Relaxed structures: WRu2Zn

In WRu2Zn at 10 GPa, every W atom was replaced by V, Cr, Nb or Mo. Each began in the structure of WRu2Zn, and the atoms and the lattice relaxed at 10 GPa within its symmetry.

WRu2Zn (Fm-3m), at 10 GPa, relaxed in LDA (GPAW):
{"group": "Fm-3m", "cell": {"a": 5.942}, "sites": [["Ru", "8c", 0.25, 0.25, 0.25], ["W", "4a", 0, 0, 0], ["Zn", "4b", 0, 0, 0.5]]}

WRu2Zn (Fm-3m), at 10 GPa, relaxed in r2SCAN-L (VASP):
{"group": "Fm-3m", "cell": {"a": 6.042}, "sites": [["Ru", "8c", 0.25, 0.25, 0.25], ["W", "4a", 0, 0, 0], ["Zn", "4b", 0, 0, 0.5]]}

WRu2Zn (Fm-3m), at 10 GPa, relaxed in SCAN (VASP):
{"group": "Fm-3m", "cell": {"a": 5.994}, "sites": [["Ru", "8c", 0.25, 0.25, 0.25], ["W", "4a", 0, 0, 0], ["Zn", "4b", 0, 0, 0.5]]}

WRu2Zn (Fm-3m), at 10 GPa, relaxed in HISS (our DFT code):
{"group": "Fm-3m", "cell": {"a": 5.977}, "sites": [["Ru", "8c", 0.25, 0.25, 0.25], ["W", "4a", 0, 0, 0], ["Zn", "4b", 0, 0, 0.5]]}

VRu2Zn (Fm-3m), at 10 GPa, relaxed in r2SCAN (our DFT code):
{"group": "Fm-3m", "cell": {"a": 5.889}, "sites": [["Ru", "8c", 0.25, 0.25, 0.25], ["V", "4a", 0, 0, 0], ["Zn", "4b", 0, 0, 0.5]]}

VRu2Zn (Fm-3m), at 10 GPa, relaxed in PBEsol (our DFT code):
{"group": "Fm-3m", "cell": {"a": 5.864}, "sites": [["Ru", "8c", 0.25, 0.25, 0.25], ["V", "4a", 0, 0, 0], ["Zn", "4b", 0, 0, 0.5]]}

VRu2Zn (Fm-3m), at 10 GPa, relaxed in r2SCAN-L (VASP):
{"group": "Fm-3m", "cell": {"a": 5.92}, "sites": [["Ru", "8c", 0.25, 0.25, 0.25], ["V", "4a", 0, 0, 0], ["Zn", "4b", 0, 0, 0.5]]}

VRu2Zn (Fm-3m), at 10 GPa, relaxed in SCAN (VASP):
{"group": "Fm-3m", "cell": {"a": 5.874}, "sites": [["Ru", "8c", 0.25, 0.25, 0.25], ["V", "4a", 0, 0, 0], ["Zn", "4b", 0, 0, 0.5]]}

VRu2Zn (Fm-3m), at 10 GPa, relaxed in HISS (our DFT code):
{"group": "Fm-3m", "cell": {"a": 5.851}, "sites": [["Ru", "8c", 0.25, 0.25, 0.25], ["V", "4a", 0, 0, 0], ["Zn", "4b", 0, 0, 0.5]]}

VRu2Zn (Fm-3m), at 10 GPa, relaxed in HSE06 (our DFT code):
{"group": "Fm-3m", "cell": {"a": 5.873}, "sites": [["Ru", "8c", 0.25, 0.25, 0.25], ["V", "4a", 0, 0, 0], ["Zn", "4b", 0, 0, 0.5]]}

CrRu2Zn (Fm-3m), at 10 GPa, relaxed in r2SCAN (our DFT code):
{"group": "Fm-3m", "cell": {"a": 5.84}, "sites": [["Cr", "4a", 0, 0, 0], ["Ru", "8c", 0.25, 0.25, 0.25], ["Zn", "4b", 0, 0, 0.5]]}

CrRu2Zn (Fm-3m), at 10 GPa, relaxed in PBEsol (our DFT code):
{"group": "Fm-3m", "cell": {"a": 5.817}, "sites": [["Cr", "4a", 0, 0, 0], ["Ru", "8c", 0.25, 0.25, 0.25], ["Zn", "4b", 0, 0, 0.5]]}

CrRu2Zn (Fm-3m), at 10 GPa, relaxed in r2SCAN-L (VASP):
{"group": "Fm-3m", "cell": {"a": 5.867}, "sites": [["Cr", "4a", 0, 0, 0], ["Ru", "8c", 0.25, 0.25, 0.25], ["Zn", "4b", 0, 0, 0.5]]}

CrRu2Zn (Fm-3m), at 10 GPa, relaxed in SCAN (VASP):
{"group": "Fm-3m", "cell": {"a": 5.819}, "sites": [["Cr", "4a", 0, 0, 0], ["Ru", "8c", 0.25, 0.25, 0.25], ["Zn", "4b", 0, 0, 0.5]]}

CrRu2Zn (Fm-3m), at 10 GPa, relaxed in HISS (our DFT code):
{"group": "Fm-3m", "cell": {"a": 5.809}, "sites": [["Cr", "4a", 0, 0, 0], ["Ru", "8c", 0.25, 0.25, 0.25], ["Zn", "4b", 0, 0, 0.5]]}

CrRu2Zn (Fm-3m), at 10 GPa, relaxed in HSE06 (our DFT code):
{"group": "Fm-3m", "cell": {"a": 5.827}, "sites": [["Cr", "4a", 0, 0, 0], ["Ru", "8c", 0.25, 0.25, 0.25], ["Zn", "4b", 0, 0, 0.5]]}

NbRu2Zn (Fm-3m), at 10 GPa, relaxed in r2SCAN (our DFT code):
{"group": "Fm-3m", "cell": {"a": 6.066}, "sites": [["Nb", "4a", 0, 0, 0], ["Ru", "8c", 0.25, 0.25, 0.25], ["Zn", "4b", 0, 0, 0.5]]}

NbRu2Zn (Fm-3m), at 10 GPa, relaxed in PBEsol (our DFT code):
{"group": "Fm-3m", "cell": {"a": 6.035}, "sites": [["Nb", "4a", 0, 0, 0], ["Ru", "8c", 0.25, 0.25, 0.25], ["Zn", "4b", 0, 0, 0.5]]}

NbRu2Zn (Fm-3m), at 10 GPa, relaxed in r2SCAN-L (VASP):
{"group": "Fm-3m", "cell": {"a": 6.093}, "sites": [["Nb", "4a", 0, 0, 0], ["Ru", "8c", 0.25, 0.25, 0.25], ["Zn", "4b", 0, 0, 0.5]]}

NbRu2Zn (Fm-3m), at 10 GPa, relaxed in SCAN (VASP):
{"group": "Fm-3m", "cell": {"a": 6.052}, "sites": [["Nb", "4a", 0, 0, 0], ["Ru", "8c", 0.25, 0.25, 0.25], ["Zn", "4b", 0, 0, 0.5]]}

NbRu2Zn (Fm-3m), at 10 GPa, relaxed in HISS (our DFT code):
{"group": "Fm-3m", "cell": {"a": 6.038}, "sites": [["Nb", "4a", 0, 0, 0], ["Ru", "8c", 0.25, 0.25, 0.25], ["Zn", "4b", 0, 0, 0.5]]}

NbRu2Zn (Fm-3m), at 10 GPa, relaxed in HSE06 (our DFT code):
{"group": "Fm-3m", "cell": {"a": 6.051}, "sites": [["Nb", "4a", 0, 0, 0], ["Ru", "8c", 0.25, 0.25, 0.25], ["Zn", "4b", 0, 0, 0.5]]}

MoRu2Zn (Fm-3m), at 10 GPa, relaxed in r2SCAN (our DFT code):
{"group": "Fm-3m", "cell": {"a": 6.002}, "sites": [["Mo", "4a", 0, 0, 0], ["Ru", "8c", 0.25, 0.25, 0.25], ["Zn", "4b", 0, 0, 0.5]]}

MoRu2Zn (Fm-3m), at 10 GPa, relaxed in PBEsol (our DFT code):
{"group": "Fm-3m", "cell": {"a": 5.975}, "sites": [["Mo", "4a", 0, 0, 0], ["Ru", "8c", 0.25, 0.25, 0.25], ["Zn", "4b", 0, 0, 0.5]]}

MoRu2Zn (Fm-3m), at 10 GPa, relaxed in LDA (GPAW):
{"group": "Fm-3m", "cell": {"a": 5.928}, "sites": [["Mo", "4a", 0, 0, 0], ["Ru", "8c", 0.25, 0.25, 0.25], ["Zn", "4b", 0, 0, 0.5]]}

MoRu2Zn (Fm-3m), at 10 GPa, relaxed in r2SCAN-L (VASP):
{"group": "Fm-3m", "cell": {"a": 6.032}, "sites": [["Mo", "4a", 0, 0, 0], ["Ru", "8c", 0.25, 0.25, 0.25], ["Zn", "4b", 0, 0, 0.5]]}

MoRu2Zn (Fm-3m), at 10 GPa, relaxed in SCAN (VASP):
{"group": "Fm-3m", "cell": {"a": 5.99}, "sites": [["Mo", "4a", 0, 0, 0], ["Ru", "8c", 0.25, 0.25, 0.25], ["Zn", "4b", 0, 0, 0.5]]}

MoRu2Zn (Fm-3m), at 10 GPa, relaxed in HISS (our DFT code):
{"group": "Fm-3m", "cell": {"a": 5.964}, "sites": [["Mo", "4a", 0, 0, 0], ["Ru", "8c", 0.25, 0.25, 0.25], ["Zn", "4b", 0, 0, 0.5]]}

MoRu2Zn (Fm-3m), at 10 GPa, relaxed in HSE06 (our DFT code):
{"group": "Fm-3m", "cell": {"a": 5.982}, "sites": [["Mo", "4a", 0, 0, 0], ["Ru", "8c", 0.25, 0.25, 0.25], ["Zn", "4b", 0, 0, 0.5]]}
